Pb4Cd2Se3S3 (Pmmn)

This crystal was modelled from Pb2CdS3 (Immm; itself made from PbS by substitution) by making a 2 + 2 superlattice of S and Se (100) planes (on the ordered crystal's own axes).

How was it computed?
The DFT code relaxed the cell in HSE06, with the DFT code's soft PAW datasets, plane waves to 420 eV, Gaussian smearing of 0.02 eV. A copy was also relaxed with r2SCAN.

Computing times, on virtual CPUs of a shared AMD EPYC server
Method | k-points | One run
HSE06 | 4×3×2 | 2.5 min on 6 CPUs
r2SCAN | 4×3×2 | 89 s on 2 CPUs
LC-ωPBE+SOC | 2×2×1 | 4.4 min on 8 CPUs
One run is the wall time to compute the 24-atom cell from scratch, at fixed geometry with those k-points, plus any analysis of its bands, orbitals and charges, which differs between methods.

Spin-orbit coupling is left out of the properties listed below, though the crystal holds Pb. The formation energy's elemental references include the S8 molecule.

Where are the atoms?
The crystal is orthorhombic (Pmmn). Its primitive cell in POSCAR format:
Pb4Cd2Se3S3
1.0
0 6.0225 0
0 0 8.2669
12.4916 0 0
Se S Cd Pb
6 6 4 8
Direct
0.5 0.9992 0.1499
0 0.2508 0.6499
0.5 0.9992 0.8501
0 0.2508 0.3501
0.5 0.0004 0.5
0 0.2496 0
0.5 0.5023 0.1478
0 0.7477 0.6478
0.5 0.5023 0.8522
0 0.7477 0.3522
0.5 0.5009 0.5
0 0.7491 0
0 0.9885 0.5
0 0.5094 0.5
0.5 0.2615 0
0.5 0.7406 0
0 0.9925 0.1679
0 0.5067 0.1652
0.5 0.2575 0.6679
0.5 0.7433 0.6652
0 0.9925 0.8321
0 0.5067 0.8348
0.5 0.2575 0.3321
0.5 0.7433 0.3348

What does the calculation predict?
Property | Method and value
Band gap (eV) | HSE06 gives 0.96, r2SCAN gives 0.73
Formation energy (eV/atom) | HSE06 gives −0.577, r2SCAN gives −0.665
Volume per atom (Å³) | HSE06 gives 25.91, r2SCAN gives 25.96
Harmonic-mean electron mass (m_e) | r2SCAN gives 0.193

In HSE06 the gap is indirect. LC-ωPBE typically makes a semiconductor's gap 4.5 eV too wide. The hybrid LC-ωPBE+SOC in a DFT program disagrees on the band gap, giving 4.67 eV. PBEsol in a DFT program disagrees on the band gap, giving 0.25 eV.

What is known of its stability?
At 0 K, PBEsol in a DFT program finds it unstable, with imaginary vibration at the zone centre (down to 56i cm⁻¹).